Relaxed structures: LaNiAl

Biaxial strain was applied to LaNiAl in the (0001) plane. Positive strain is tensile. The atoms and the rest of the lattice relaxed, so that the only stress is the imposed one.

LaNiAl (P-62m), +0.8% biaxial strain in the (0001) plane, relaxed in r2SCAN (VASP):
{"group": "P-62m", "cell": {"a": 7.175, "c": 4.075}, "sites": [["Al", "3g", 0, 0.7798, 0.5], ["La", "3f", 0, 0.4231, 0], ["Ni", "1a", 0, 0, 0], ["Ni", "2d", "1/3", "2/3", 0.5]]}

LaNiAl (P-62m), +0.8% biaxial strain in the (0001) plane, relaxed in PBEsol (VASP):
{"group": "P-62m", "cell": {"a": 7.061, "c": 4.061}, "sites": [["Al", "3g", 0, 0.7749, 0.5], ["La", "3f", 0, 0.4222, 0], ["Ni", "1a", 0, 0, 0], ["Ni", "2d", "1/3", "2/3", 0.5]]}

LaNiAl (P-62m), +1.6% biaxial strain in the (0001) plane, relaxed in r2SCAN (VASP):
{"group": "P-62m", "cell": {"a": 7.232, "c": 4.037}, "sites": [["Al", "3g", 0, 0.7805, 0.5], ["La", "3f", 0, 0.4238, 0], ["Ni", "1a", 0, 0, 0], ["Ni", "2d", "1/3", "2/3", 0.5]]}

LaNiAl (P-62m), +1.6% biaxial strain in the (0001) plane, relaxed in PBEsol (VASP):
{"group": "P-62m", "cell": {"a": 7.117, "c": 4.022}, "sites": [["Al", "3g", 0, 0.7755, 0.5], ["La", "3f", 0, 0.4227, 0], ["Ni", "1a", 0, 0, 0], ["Ni", "2d", "1/3", "2/3", 0.5]]}

LaNiAl (P-62m), +2.4% biaxial strain in the (0001) plane, relaxed in r2SCAN (VASP):
{"group": "P-62m", "cell": {"a": 7.288, "c": 3.988}, "sites": [["Al", "3g", 0, 0.7806, 0.5], ["La", "3f", 0, 0.4248, 0], ["Ni", "1a", 0, 0, 0], ["Ni", "2d", "1/3", "2/3", 0.5]]}

LaNiAl (P-62m), +2.4% biaxial strain in the (0001) plane, relaxed in PBEsol (VASP):
{"group": "P-62m", "cell": {"a": 7.174, "c": 3.978}, "sites": [["Al", "3g", 0, 0.7757, 0.5], ["La", "3f", 0, 0.4232, 0], ["Ni", "1a", 0, 0, 0], ["Ni", "2d", "1/3", "2/3", 0.5]]}

LaNiAl (P-62m), +2.4% biaxial strain in the (0001) plane, other dimensions held, relaxed in r2SCAN (VASP):
{"group": "P-62m", "cell": {"a": 7.288, "c": 4.108}, "sites": [["Al", "3g", 0, 0.7815, 0.5], ["La", "3f", 0, 0.4226, 0], ["Ni", "1a", 0, 0, 0], ["Ni", "2d", "1/3", "2/3", 0.5]]}

LaNiAl (P-62m), +2.4% biaxial strain in the (0001) plane, other dimensions held, relaxed in PBEsol (VASP):
{"group": "P-62m", "cell": {"a": 7.174, "c": 4.097}, "sites": [["Al", "3g", 0, 0.7761, 0.5], ["La", "3f", 0, 0.4216, 0], ["Ni", "1a", 0, 0, 0], ["Ni", "2d", "1/3", "2/3", 0.5]]}
